Relaxed structures: Ca2LaAu2

The outermost plane of Ca on both faces of a (101) film of Ca2LaAu2 was replaced by Mg, Sr or Ba. The film has 20 atoms in its cell. They relaxed, at the in-plane lattice that an earlier step gave it.

A (101) film of Ca2LaAu2, about 8 Å thick (on the ordered crystal's own axes), relaxed in PBEsol:
20
Lattice="7.8721 0 0 0 8.9874 0 0 0 19.9316" pbc="T T F"
Ca 6.496 2.508 6.607
Au 2.967 7.297 7.005
La 0.188 8.272 6.959
Au 5.177 8.917 7.513
Ca 1.402 4.806 7.841
Ca 5.166 5.866 8.438
Au 0.886 1.672 8.513
La 3.823 2.312 8.961
Au 6.754 3.455 9.444
Ca 2.565 8.04 9.776
Ca 6.501 0.183 10.155
Au 2.818 4.767 10.487
La 7.76 5.91 10.971
Au 4.822 6.551 11.419
Ca 1.23 2.357 11.494
Ca 5.338 3.417 12.091
Au 1.241 8.293 12.419
Au 6.903 0.925 12.926
La 4.124 8.938 12.972
Ca 2.559 5.714 13.325

A (101) film of Ca2LaAu2, about 8 Å thick (on the ordered crystal's own axes), with Mg for the outermost Ca, relaxed in PBEsol:
20
Lattice="7.8721 0 0 0 8.9874 0 0 0 19.7201" pbc="T T F"
La 0.312 8.608 6.724
Mg 6.595 2.491 6.9
Au 2.981 7.43 6.941
Au 5.272 8.985 7.316
Ca 1.217 4.936 7.714
Ca 5.209 5.94 8.235
Au 0.872 1.821 8.518
La 3.79 2.354 8.642
Au 6.653 3.55 9.458
Ca 2.524 8.072 9.717
Ca 6.46 0.15 10.003
Au 2.717 4.673 10.262
La 7.726 5.868 11.079
Au 4.808 6.401 11.203
Ca 1.273 2.282 11.485
Ca 5.153 3.286 12.006
Au 1.336 8.225 12.404
Au 6.917 0.792 12.779
Mg 2.659 5.732 12.82
La 4.248 8.602 12.996

A (101) film of Ca2LaAu2, about 8 Å thick (on the ordered crystal's own axes), with Sr for the outermost Ca, relaxed in PBEsol:
20
Lattice="7.8721 0 0 0 8.9874 0 0 0 19.7201" pbc="T T F"
Sr 6.42 2.531 6.285
Au 2.95 7.236 6.874
La 0.149 8.181 6.911
Au 5.139 8.859 7.471
Ca 1.463 4.739 7.729
Au 0.909 1.63 8.394
Ca 5.15 5.838 8.361
La 3.86 2.3 8.927
Au 6.791 3.43 9.307
Ca 2.594 8.036 9.639
Ca 6.53 0.186 10.081
Au 2.855 4.792 10.413
La 7.796 5.922 10.793
Au 4.845 6.592 11.326
Ca 1.214 2.385 11.359
Ca 5.399 3.483 11.991
Au 1.203 8.351 12.249
La 4.085 0.041 12.809
Au 6.886 0.986 12.847
Sr 2.484 5.692 13.435

A (101) film of Ca2LaAu2, about 8 Å thick (on the ordered crystal's own axes), with Ba for the outermost Ca, relaxed in PBEsol:
20
Lattice="7.8721 0 0 0 8.9874 0 0 0 19.7201" pbc="T T F"
Ba 6.336 2.53 6.143
Au 2.943 7.202 6.853
La 0.131 8.138 6.943
Au 5.118 8.816 7.523
Ca 1.505 4.693 7.709
Au 0.936 1.599 8.399
Ca 5.134 5.811 8.38
La 3.892 2.3 8.988
Au 6.811 3.412 9.282
Ca 2.618 8.029 9.616
Ca 6.554 0.194 10.104
Au 2.875 4.81 10.438
La 7.828 5.923 10.732
Ca 1.198 2.411 11.34
Au 4.872 6.623 11.321
Ca 5.441 3.53 12.011
Au 1.182 8.394 12.197
La 4.067 0.085 12.777
Au 6.879 1.021 12.867
Ba 2.4 5.692 13.577
